Ta3VC4 (P21/m)

The starting structure is that of TaC (Fm-3m), with 1/4 of the Ta replaced by V in one ordered arrangement.

Method
Structure relaxed by PBEsol in the program VASP. Relaxed separately: the machine-learned potential PET-OMAD-S.

Computing times, on virtual CPUs of a shared server
Method | k-points | One run
PBEsol (VASP) | 6×10×3 | 3.9 min on 4 CPUs
LAK (VASP) | 6×10×3 | 4.4 min on 8 CPUs
PET-OMAD-S | n/a | under 1 s on 1 CPU
One run is the wall time to compute the 16-atom cell from scratch, at fixed geometry with those k-points, plus any analysis of its bands, orbitals and charges, which differs between methods.

The density of states is a broadened average over interpolated bands, and can be 20% or more from the value at the Fermi level itself. The formation energy's elemental references include diamond-cubic C.

Structure
The crystal is monoclinic, P21/m (No. 11), with a = 5.359 Å, b = 3.098 Å, c = 10.248 Å, β = 99.8°. Its sites are C 2e (0.239, 3/4, 0.5030), 2e (0.003, 3/4, 0.7425), 2e (0.249, 1/4, 0.0007), 2e (0.495, 1/4, 0.7444); V 2e (0.118, 1/4, 0.6173); Ta 2e (0.372, 1/4, 0.3785), 2e (0.122, 3/4, 0.1269), 2e (0.627, 1/4, 0.1285).

Properties
Method | Formation energy (eV/atom) | Volume per atom (Å³) | Bulk modulus (GPa) | Density of states within 0.4 eV of E_F (states/eV per atom)
PBEsol | −0.607 | 10.48 | n/a | 0.38
PET-OMAD-S | −0.626 | 10.44 | 293 | n/a

It has no band gap in PBEsol, and the states at the Fermi level are mainly V d and Ta d.

Stability
At 0 K, PET-OMAD-S finds no imaginary vibration in a supercell of 64 atoms.